Computed properties of RbKBa4Bi2O10 (C2/m)

RbKBa4Bi2O10 was built from KBa2BiO5 (Immm) by replacing 50% of the K by Rb in an ordered pattern.

Method
Our DFT code relaxed the cell in HSE06, with our DFT code's soft PAW datasets, plane waves to 420 eV, Gaussian smearing of 0.02 eV. A copy was also relaxed with r2SCAN (our DFT code) and the machine-learned potential MACE-MPA-0.

Computing times, on virtual CPUs of a shared AMD EPYC server
Method | k-points | One run
HSE06 (our DFT code) | 3×3×3 | 50 s on 2 CPUs
r2SCAN (our DFT code) | 3×3×3 | 57 s on 1 CPU
r2SCAN+D4 (our DFT code) | 3×3×3 | 32 s on 1 CPU
TASK (VASP) | 3×3×3 | not given
DD-r2SCANH (our DFT code) | 2×2×2 | 90 s on 1 CPU
MACE-MPA-0 | n/a | under 1 s on 1 CPU
One run is the wall time to compute the 18-atom cell from scratch, at fixed geometry with those k-points, plus any analysis of its bands, orbitals and charges, which differs between methods. One run of DD-r2SCANH (our DFT code) leaves out the run for its permittivity.

Spin-orbit coupling is left out of the properties listed below, though the crystal holds Bi.

Structure
data_RbKBa4Bi2O10
_symmetry_space_group_name_H-M 'C2/m'
_symmetry_Int_Tables_number 12
_cell_length_a 7.803
_cell_length_b 12.112
_cell_length_c 7.803
_cell_angle_alpha 90
_cell_angle_beta 113.46
_cell_angle_gamma 90
loop_
_atom_site_label
_atom_site_fract_x
_atom_site_fract_y
_atom_site_fract_z
O1 0.2431 0 0.7567
O2 0.1136 0.1277 0.397
O3 0.3972 0.1278 0.1136
Rb1 0 0 0
K1 0 0.5 0.5
Ba1 0.251 0.276 0.2507
Bi1 0 0 0.5
Bi2 0 0.5 0

Properties
Method | Band gap (eV) | Formation energy (eV/atom) | Volume per atom (Å³) | Bulk modulus (GPa)
HSE06 | 3.06 | −1.856 | 18.79 | n/a
r2SCAN | 2.00 | −2.054 | 18.94 | n/a
MACE-MPA-0 | n/a | −1.992 | 19.95 | 64

In HSE06 the gap is nearly direct in this ordered cell. The hybrid DD-r2SCANH in our DFT code disagrees on the band gap, giving 4.12 eV.

Stability
At 0 K, PBEsol in our DFT code finds a vibration that is very soft or unstable, though r2SCAN+D4 in our DFT code finds no imaginary vibration at the zone centre.